Relaxed structures: W3MoRu12

One point defect at a time was put into W3MoRu12: Ru vacancy (site 2 of 8); Ru vacancy (site 5 of 8); Ru-on-W antisite (site 1 of 3). The perfect cell has 32 atoms. Its lattice was held, and the atoms relaxed.

W3MoRu12 (Pmm2), relaxed in r2SCAN:
{"group": "Pmm2", "cell": {"a": 4.338, "b": 5.468, "c": 9.463}, "sites": [["Mo", "1d", 0.5, 0.5, 0.1666], ["Ru", "1a", 0, 0, 0.8334], ["Ru", "1b", 0, 0.5, 0.333], ["Ru", "1c", 0.5, 0, 0.1663], ["Ru", "1d", 0.5, 0.5, 0.6668], ["Ru", "2g", 0, 0.25, 0.5832], ["Ru", "2g", 0, 0.2507, 0.0836], ["Ru", "2h", 0.5, 0.2499, 0.9168], ["Ru", "2h", 0.5, 0.25, 0.4167], ["W", "1a", 0, 0, 0.3329], ["W", "1b", 0, 0.5, 0.8337], ["W", "1c", 0.5, 0, 0.6668]]}

W3MoRu12 (Pmm2), relaxed in PBEsol:
{"group": "Pmm2", "cell": {"a": 4.323, "b": 5.443, "c": 9.418}, "sites": [["Mo", "1b", 0, 0.5, 0.1667], ["Ru", "1a", 0, 0, 0.1661], ["Ru", "1b", 0, 0.5, 0.6666], ["Ru", "1c", 0.5, 0, 0.8336], ["Ru", "1d", 0.5, 0.5, 0.3331], ["Ru", "2g", 0, 0.2497, 0.917], ["Ru", "2g", 0, 0.2504, 0.4167], ["Ru", "2h", 0.5, 0.2503, 0.5831], ["Ru", "2h", 0.5, 0.2506, 0.0835], ["W", "1a", 0, 0, 0.6668], ["W", "1c", 0.5, 0, 0.3329], ["W", "1d", 0.5, 0.5, 0.8336]]}

A neutral Ru vacancy (site 2 of 8) in W3MoRu12 (Pmm2), 32-atom cell, relaxed in r2SCAN:
31
Lattice="-4.3379 5.4677 0 -4.3379 -5.4677 0 4.3379 0 9.4626" pbc="T T T"
Ru -6.508 -1.376 0.786
Ru -2.168 -1.376 0.786
Ru -6.514 1.366 0.793
Ru -2.162 1.366 0.793
Mo -4.338 -2.722 1.582
Ru -4.338 -0.013 1.575
Ru 0 0.005 1.604
Mo -4.338 2.734 1.597
Ru -2.202 -2.754 3.173
W -6.492 0.028 3.161
W -2.184 0.028 3.161
Ru -2.136 2.713 3.173
Ru -4.338 -1.372 3.924
Ru 0 -1.373 3.916
Ru -4.338 1.369 3.942
Ru -2.203 -4.085 5.488
Ru -2.154 -1.362 5.511
Ru -2.135 1.383 5.488
Ru -2.184 4.106 5.511
Ru 0 -2.766 6.305
W -4.338 0.018 6.296
W 0 0.021 6.329
Ru 0 2.721 6.297
W -2.167 -2.733 7.896
Ru -2.168 -0.003 7.886
Ru 2.168 -0.003 7.886
W -2.17 2.735 7.896
Ru 0 -4.104 8.667
Ru 0 -1.379 8.674
Ru 0 1.353 8.685
Ru 0 4.098 8.678

A neutral Ru vacancy (site 2 of 8) in W3MoRu12 (Pmm2), 32-atom cell, relaxed in PBEsol:
31
Lattice="-4.323 5.4427 0 -4.323 -5.4427 0 4.323 0 9.4178" pbc="T T T"
Ru -6.484 -1.369 0.783
Ru -2.162 -1.369 0.783
Ru -6.492 1.358 0.79
Ru -2.155 1.358 0.79
Mo -4.323 -2.719 1.584
Ru -4.323 -0.015 1.567
Ru 0 -0.003 1.586
Mo -4.323 2.72 1.588
W -6.477 0.029 3.148
W -2.169 0.029 3.148
Ru -2.185 -2.735 3.159
Ru -2.138 2.708 3.159
Ru -4.323 -1.369 3.905
Ru 0 -1.371 3.9
Ru -4.323 1.364 3.924
Ru -2.188 -4.062 5.465
Ru -2.148 -1.356 5.485
Ru -2.135 1.38 5.465
Ru -2.175 4.086 5.485
Ru 0 -2.747 6.274
W -4.323 0.016 6.267
W 0 0.024 6.286
Ru 0 2.71 6.261
W -2.163 -2.722 7.855
Ru -2.158 -0.002 7.852
Ru 2.158 -0.002 7.852
W -2.16 2.721 7.855
Ru 0 -4.085 8.628
Ru 0 -1.371 8.634
Ru 0 1.346 8.646
Ru 0 4.08 8.637

A neutral Ru vacancy (site 5 of 8) in W3MoRu12 (Pmm2), 32-atom cell, relaxed in r2SCAN:
{"group": "Fmm2", "cell": {"a": 8.676, "b": 10.935, "c": 18.925}, "sites": [["Mo", "4a", 0, 0, 0.1668], ["Mo", "4a", 0, 0, 0.6668], ["Ru", "4a", 0, 0, 0.916], ["Ru", "8b", 0.25, 0.25, 0.3333], ["Ru", "8c", 0, 0.1231, 0.791], ["Ru", "8c", 0, 0.1232, 0.2929], ["Ru", "8c", 0, 0.1246, 0.04], ["Ru", "8c", 0, 0.1251, 0.5402], ["Ru", "8c", 0, 0.2498, 0.1667], ["Ru", "8d", 0.2496, 0, 0.0836], ["Ru", "16e", 0.2455, 0.1216, 0.4576], ["Ru", "16e", 0.2497, 0.1246, 0.2085], ["W", "8b", 0.25, 0.25, 0.0846], ["W", "8c", 0, 0.2469, 0.918], ["W", "8d", 0.2475, 0, 0.8343]]}

A neutral Ru vacancy (site 5 of 8) in W3MoRu12 (Pmm2), 32-atom cell, relaxed in PBEsol:
{"group": "Fmm2", "cell": {"a": 8.646, "b": 10.885, "c": 18.836}, "sites": [["Mo", "4a", 0, 0, 0.1668], ["Mo", "4a", 0, 0, 0.6666], ["Ru", "4a", 0, 0, 0.9161], ["Ru", "8b", 0.25, 0.25, 0.3332], ["Ru", "8c", 0, 0.1231, 0.791], ["Ru", "8c", 0, 0.1237, 0.2923], ["Ru", "8c", 0, 0.1244, 0.0401], ["Ru", "8c", 0, 0.1245, 0.5401], ["Ru", "8c", 0, 0.25, 0.1668], ["Ru", "8d", 0.2494, 0, 0.0836], ["Ru", "16e", 0.2467, 0.1217, 0.458], ["Ru", "16e", 0.2498, 0.1247, 0.2085], ["W", "8b", 0.25, 0.25, 0.0843], ["W", "8c", 0, 0.2483, 0.9177], ["W", "8d", 0.2488, 0, 0.8346]]}

A neutral Ru-on-W antisite (site 1 of 3) in W3MoRu12 (Pmm2), 32-atom cell, relaxed in r2SCAN:
{"group": "Fmm2", "cell": {"a": 8.676, "b": 10.935, "c": 18.925}, "sites": [["Mo", "8b", 0.25, 0.25, 0.1669], ["Ru", "4a", 0, 0, 0.0835], ["Ru", "4a", 0, 0, 0.3335], ["Ru", "4a", 0, 0, 0.8338], ["Ru", "8b", 0.25, 0.25, 0.4167], ["Ru", "8c", 0, 0.1245, 0.9592], ["Ru", "8c", 0, 0.1245, 0.2075], ["Ru", "8c", 0, 0.1251, 0.708], ["Ru", "8c", 0, 0.1253, 0.4589], ["Ru", "8c", 0, 0.2492, 0.083], ["Ru", "8d", 0.2485, 0, 0.1659], ["Ru", "16e", 0.2488, 0.1237, 0.0423], ["Ru", "16e", 0.2499, 0.1248, 0.2913], ["W", "4a", 0, 0, 0.5836], ["W", "8c", 0, 0.2497, 0.8333], ["W", "8d", 0.2495, 0, 0.4163]]}

A neutral Ru-on-W antisite (site 1 of 3) in W3MoRu12 (Pmm2), 32-atom cell, relaxed in PBEsol:
{"group": "Fmm2", "cell": {"a": 8.646, "b": 10.885, "c": 18.836}, "sites": [["Mo", "8b", 0.25, 0.25, 0.1669], ["Ru", "4a", 0, 0, 0.0835], ["Ru", "4a", 0, 0, 0.3333], ["Ru", "4a", 0, 0, 0.8336], ["Ru", "8b", 0.25, 0.25, 0.4169], ["Ru", "8c", 0, 0.1244, 0.2075], ["Ru", "8c", 0, 0.1246, 0.9592], ["Ru", "8c", 0, 0.125, 0.708], ["Ru", "8c", 0, 0.1255, 0.4589], ["Ru", "8c", 0, 0.2491, 0.083], ["Ru", "8d", 0.2485, 0, 0.166], ["Ru", "16e", 0.2487, 0.124, 0.0422], ["Ru", "16e", 0.2499, 0.1246, 0.2912], ["W", "4a", 0, 0, 0.5836], ["W", "8c", 0, 0.2497, 0.8333], ["W", "8d", 0.2495, 0, 0.4164]]}
